Crystal record: Mg3PbH2 (Cmcm)

This crystal was built from Ca3PbH2 (Cmcm) by replacing Ca by Mg.

How was it computed?
r2SCAN: meta-GGA DFT (our DFT code), gave the structure
HSE06: hybrid DFT (our DFT code), relaxed for itself
PBEsol: plane-wave DFT (our DFT code), relaxed for itself

Computing times, on virtual CPUs of a shared AMD EPYC server
Method | k-points | One run
r2SCAN (our DFT code) | 5×5×6 | 46 s on 1 CPU
PBEsol (our DFT code) | 5×5×6 | 24 s on 1 CPU
r2SCAN+SOC (our DFT code) | 5×5×6 | 47 s on 2 CPUs
HISS (our DFT code) | 5×5×6 | 62 s on 4 CPUs
HSE06 (our DFT code) | 5×5×6 | 64 s on 4 CPUs
One run is the wall time to compute the 12-atom cell from scratch, at fixed geometry with those k-points, plus any analysis of its bands, orbitals and charges, which differs between methods.

HSE06 tends to make a metal's bands too wide and its moments too large, so a GGA is often nearer to measurement. The density of states is a broadened average over interpolated bands, and can be 20% or more from the value at the Fermi level itself.

Where are the atoms?
{"space_group": "Cmcm (No. 63)", "abc_angstrom": [8.029, 10.269, 4.664], "angles": [90, 90, 90], "sites": [["H", "8e", 0.1508, 0, 0], ["Mg", "4c", 0, 0.1086, 0.75], ["Mg", "8g", 0.288, 0.1129, 0.25], ["Pb", "4c", 0, 0.3113, 0.25]]}

What does the calculation predict?
Property | Method and value
Formation energy (eV/atom) | r2SCAN gives −0.165, HSE06 gives −0.144, PBEsol gives −0.137
Volume per atom (Å³) | r2SCAN gives 16.02, HSE06 gives 16.09, PBEsol gives 15.98
Bulk modulus (GPa) | r2SCAN gives 49, HSE06 gives 49, PBEsol gives 47
Density of states within 0.4 eV of E_F (states/eV per atom) | r2SCAN gives 0.07, HSE06 gives 0.06, PBEsol gives 0.13
Shear modulus (GPa) | r2SCAN gives 26, HSE06 gives 26, PBEsol gives 21
Debye temperature from elasticity (K) | r2SCAN gives 302, HSE06 gives 301, PBEsol gives 276

It has no band gap in r2SCAN, and the states at the Fermi level are mainly Pb p and Mg s. It has none in HSE06 either. MN15-L in the program VASP has no result, as it failed a test of convergence.

What is known of its stability?
At 0 K, PBEsol finds no imaginary vibration at the zone centre.